Relaxed structures: Hf2ZrSe6

One point defect at a time was put into Hf2ZrSe6: Zr vacancy; Hf vacancy; Zr-on-Hf antisite. The perfect cell has 36 atoms. Its lattice was held, and the atoms relaxed.

A neutral Hf vacancy in Hf2ZrSe6 (P-3m1), 36-atom cell, spin-polarized, relaxed in PBE+D3(BJ) (VASP):
{"group": "P3m1", "cell": {"a": 7.444, "c": 18.196}, "sites": [["Hf", "1a", 0, 0, 0.3348], ["Hf", "3d", 0.5, 0, 0.3353], ["Hf", "3d", 0.5001, 0.0001, 0.6671], ["Se", "1b", "1/3", "2/3", 0.2482], ["Se", "1b", "1/3", "2/3", 0.5792], ["Se", "1b", "1/3", "2/3", 0.9082], ["Se", "1c", "2/3", "1/3", 0.0859], ["Se", "1c", "2/3", "1/3", 0.4229], ["Se", "1c", "2/3", "1/3", 0.7552], ["Se", "3d", 0.1663, 0.3325, 0.75], ["Se", "3d", 0.1663, 0.3327, 0.4219], ["Se", "3d", 0.1671, 0.3342, 0.0863], ["Se", "3d", 0.3312, 0.1656, 0.5848], ["Se", "3d", 0.3325, 0.1663, 0.9096], ["Se", "3d", 0.334, 0.167, 0.2479], ["Zr", "1a", 0, 0, 0.9981], ["Zr", "3d", 0.0001, 0.5, 0.9975]]}

A neutral Zr-on-Hf antisite in Hf2ZrSe6 (P-3m1), 36-atom cell, relaxed in PBE+D3(BJ) (VASP):
{"group": "P3m1", "cell": {"a": 7.444, "c": 18.196}, "sites": [["Hf", "1a", 0, 0, 0.3332], ["Hf", "3d", 0, 0.5, 0.3332], ["Hf", "3d", 0.5, 0, 0.6668], ["Se", "1b", "1/3", "2/3", 0.2463], ["Se", "1b", "1/3", "2/3", 0.58], ["Se", "1b", "1/3", "2/3", 0.9118], ["Se", "1c", "2/3", "1/3", 0.0882], ["Se", "1c", "2/3", "1/3", 0.42], ["Se", "1c", "2/3", "1/3", 0.7538], ["Se", "3d", 0.1667, 0.3333, 0.0881], ["Se", "3d", 0.1667, 0.3333, 0.4201], ["Se", "3d", 0.1679, 0.3358, 0.7542], ["Se", "3d", 0.3333, 0.1667, 0.2463], ["Se", "3d", 0.3333, 0.1667, 0.9117], ["Se", "3d", 0.3357, 0.1679, 0.5796], ["Zr", "1a", 0, 0, 0.6669], ["Zr", "1a", 0, 0, 0.9999], ["Zr", "3d", 0.5, 0, 0.9999]]}
